Relaxed structures: AuCuCd2Pb2

Films of AuCuCd2Pb2 with (110) faces were cut to different thicknesses. Each has the bulk's composition, and bare surfaces. Indices refer to the conventional cell of the ordered crystal (F222). On the tetragonal axes of the simpler crystal in which Cd and Pb aren't told apart, (110) is of the type {112}. The in-plane lattice was held at the bulk's, and all atoms relaxed.

The (110) surface of AuCuCd2Pb2 (F222), 4.8 Å film, relaxed in PBE (Quantum ESPRESSO):
12
Lattice="5.728 0 0 0 10.2211 0 0 0 16.8705" pbc="T T F"
Pb 0.408 7.921 6.442
Cd 1.428 3.875 6.899
Cd 1.156 0.933 6.983
Au 4.921 5.48 7.48
Cu 4.66 9.898 7.827
Pb 3.148 7.666 8.37
Pb 4.422 2.556 8.501
Cu 2.909 4.788 9.043
Au 2.649 0.369 9.39
Cd 0.685 6.044 9.887
Cd 0.414 8.985 9.971
Pb 1.434 2.811 10.429

The (110) surface of AuCuCd2Pb2 (F222), 7.1 Å film, relaxed in PBE (Quantum ESPRESSO):
18
Lattice="5.728 0 0 0 10.2211 0 0 0 19.2499" pbc="T T F"
Pb 0.156 7.783 6.421
Cd 1.392 0.938 7.382
Au 4.663 5.255 7.358
Cd 1.555 4.188 7.481
Cu 4.665 10.015 7.468
Pb 2.954 7.629 7.982
Pb 4.087 2.502 8.165
Cu 3.137 5.14 9.625
Cd 0.273 6.194 9.625
Cd 0.273 9.16 9.625
Au 3.137 10.206 9.625
Pb 2.187 2.502 11.085
Pb 3.321 7.629 11.268
Cd 4.719 4.188 11.769
Cu 1.609 10.015 11.781
Cd 4.882 0.938 11.868
Au 1.611 5.255 11.892
Pb 0.39 7.783 12.828

The (110) surface of AuCuCd2Pb2 (F222), 9.5 Å film, relaxed in PBE (Quantum ESPRESSO):
24
Lattice="5.728 0 0 0 10.2211 0 0 0 21.6292" pbc="T T F"
Pb 5.692 7.036 6.345
Pb 4.152 1.99 7.304
Cd 1.54 4.241 7.482
Cd 1.332 0.752 7.604
Pb 2.732 7.919 7.756
Au 4.493 4.828 7.931
Cu 5.155 9.172 8.132
Cu 2.648 5.711 9.536
Cd 0.126 6.823 9.597
Au 3.546 0.383 9.716
Pb 1.767 2.85 10.408
Cd 0.472 9.624 10.591
Cd 4.506 4.513 11.038
Pb 3.212 7.96 11.221
Au 1.433 5.493 11.913
Cd 4.852 1.712 12.032
Cu 2.33 0.6 12.093
Cu 5.552 4.061 13.498
Au 0.485 9.938 13.699
Pb 2.247 2.809 13.873
Cd 3.647 5.862 14.025
Cd 3.439 9.351 14.147
Pb 0.826 7.1 14.325
Pb 5.014 1.925 15.284
